Tetragonal SrHfCuAs2 from first principles

SrHfCuAs2 was modelled from SrTiNiAs2 (I-4m2) by replacing Ti by Hf, then replacing Ni by Cu.

How was it computed?
The geometry is from r2SCAN (our DFT code, 500 eV cutoff) under symmetry constraints. Single-point runs followed with PBEsol+SOC (VASP). Values from PBEsol (our DFT code) and the machine-learned potential PET-OMat-S follow a separate relaxation.

Computing times, on virtual CPUs of a shared AMD EPYC server
Method | k-points | One run
r2SCAN (our DFT code) | 9×9×9 | 87 s on 1 CPU
PBEsol (our DFT code) | 9×9×9 | 44 s on 1 CPU
PBEsol+SOC (VASP) | 9×9×9 | not given
r2SCAN+rVV10 (our DFT code) | 9×9×9 | 45 s on 1 CPU
PET-OMat-S | n/a | under 1 s on 1 CPU
One run is the wall time to compute the 5-atom cell from scratch, at fixed geometry with those k-points, plus any analysis of its bands, orbitals and charges, which differs between methods.

The density of states is a broadened average over interpolated bands, and can be 20% or more from the value at the Fermi level itself.

Where are the atoms?
Tetragonal, I-4m2 (No. 119), with a = 4.085 Å, c = 13.428 Å
Hf 2c (0, 1/2, 1/4)
Cu 2d (1/2, 0, 1/4)
As 4e (0, 0, 0.3685)
Sr 2a (0, 0, 0)

What does the calculation predict?
Property | r2SCAN | PBEsol | PBEsol+SOC | PET-OMat-S
Formation energy (eV/atom) | −0.876 | −0.754 | n/a | −0.746
Volume per atom (Å³) | 22.41 | 21.57 | n/a | 22.58
Bulk modulus (GPa) | n/a | 65 | n/a | 58
Density of states at E_F (states/eV per atom) | 0.60 | 0.73 | 0.72 | n/a
Shear modulus (GPa) | n/a | 27 | n/a | 23
Debye temperature from elasticity (K) | n/a | 227 | n/a | 215
Highest phonon at Γ (cm⁻¹) | 227 | 231 | n/a | 221

It has no band gap in r2SCAN. VdW-DF2 in the program VASP disagrees on the volume per atom, giving 24.49 Å³.

What is known of its stability?
At 0 K, r2SCAN finds no imaginary vibration at the zone centre.